Relaxed structures: HfZrSn2S8

One point defect at a time was put into HfZrSn2S8: S vacancy (site 2 of 8); Sn vacancy (site 2 of 2); H interstitial. The perfect cell has 36 atoms. Its lattice was held, and the atoms relaxed.

A neutral S vacancy (site 2 of 8) in HfZrSn2S8 (P3m1), 36-atom cell, relaxed in PBE+D3(BJ) (GPAW):
35
Lattice="0 6.3058 0 -5.461 -3.1529 0 0 0 23.2658" pbc="T T T"
S -2.097 3.312 0.263
Sn -2.101 0.977 1.204
Sn -0.076 4.484 1.204
Sn -3.901 -1.952 2.046
S -1.556 -0.782 2.952
S -3.741 1.738 2.952
S -3.487 -0.099 5.822
S -5.299 3.069 5.822
S -1.661 3.061 5.798
Hf -5.304 -1.142 7.261
Hf -3.483 2.012 7.259
Hf -1.663 5.163 7.259
S -5.306 0.962 8.698
S -1.666 0.961 8.698
S -3.479 4.11 8.701
S -3.561 -0.046 11.569
S -5.382 3.107 11.569
S -1.741 3.107 11.569
Sn -5.384 1.007 13.055
Sn -1.744 1.007 13.055
Sn -3.564 4.16 13.055
S -5.388 -1.093 14.537
S -3.568 2.06 14.537
S -1.748 5.213 14.537
S -1.927 3.214 17.45
S -3.751 0.062 17.451
S -0.109 0.064 17.451
Zr -1.932 -0.986 18.906
Zr -3.752 2.166 18.906
Zr -0.111 2.166 18.91
S -3.746 -2.041 20.356
S -1.934 1.117 20.362
S -0.114 4.269 20.362
S -3.902 -0.013 23.132
S -0.119 0.232 23.132

A neutral Sn vacancy (site 2 of 2) in HfZrSn2S8 (P3m1), 36-atom cell, relaxed in PBE+D3(BJ) (GPAW):
35
Lattice="0 6.3058 0 -5.461 -3.1529 0 0 0 23.2658" pbc="T T T"
Sn -3.877 -1.962 1.427
Sn -2.056 1.191 1.426
Sn -0.236 4.344 1.427
S -2.062 -0.914 2.913
S -3.882 2.238 2.913
S -0.243 2.238 2.912
S -4.111 -0.042 5.91
S -0.463 -0.037 5.913
S -2.283 3.115 5.913
Hf -2.289 -1.092 7.355
Hf -4.109 2.061 7.355
Hf -0.467 2.062 7.354
S -4.104 -2.14 8.81
S -2.302 1.003 8.782
S -0.464 4.166 8.811
S -0.898 1.804 11.457
S -2.235 -1.238 12.12
S -4.195 2.171 12.129
Sn -4.454 -0.246 12.415
Sn -1.42 1.49 13.824
S -1.679 -0.928 14.104
S -3.64 2.483 14.112
S -4.974 -0.561 14.78
S -5.438 -2.86 17.389
S -3.6 0.302 17.419
S -1.795 3.442 17.388
Zr -5.438 -0.759 18.867
Zr -1.795 -0.759 18.855
Zr -3.615 2.395 18.856
S -3.615 -1.811 20.313
S -5.436 1.345 20.313
S -1.791 1.346 20.316
S -3.873 0.143 23.206
S -0.232 0.142 23.206
S -2.053 3.296 23.206

A neutral H interstitial in HfZrSn2S8 (P3m1), 36-atom cell, spin-polarized, relaxed in PBE+D3(BJ) (GPAW):
37
Lattice="0 6.3058 0 -5.461 -3.1529 0 0 0 23.2658" pbc="T T T"
S -5.431 -3.117 0.065
S -3.621 0.054 0.065
S -1.776 3.21 0.068
Sn -3.623 -2.038 1.555
Sn -5.422 1.104 1.599
Sn -1.783 1.08 1.556
S -5.438 -1.012 3.048
S -1.802 -1.004 3.048
S -3.587 2.165 3.034
S -3.702 0.032 5.941
S -0.061 0.03 5.941
S -1.882 3.184 5.942
Hf -1.884 -1.021 7.387
Hf -3.704 2.132 7.387
Hf -0.063 2.132 7.387
S -3.704 -2.071 8.828
S -1.883 1.081 8.828
S -0.063 4.234 8.828
S -3.767 -0.002 11.673
S -0.125 -0.005 11.673
S -1.943 3.151 11.673
Sn -3.767 -2.106 13.153
Sn -1.946 1.047 13.153
Sn -0.126 4.2 13.159
S -1.952 -1.054 14.64
S -3.766 2.099 14.639
S -0.127 2.093 14.64
S -3.857 0.002 17.497
S -1.993 3.114 17.483
S -0.16 6.208 17.498
Zr -2.074 -1.05 18.901
Zr -0.179 1.974 18.9
Zr -3.727 2.113 18.975
S -3.816 -2.122 20.426
S -1.978 1 20.426
S -0.209 4.144 20.405
H -0.615 3.903 21.716
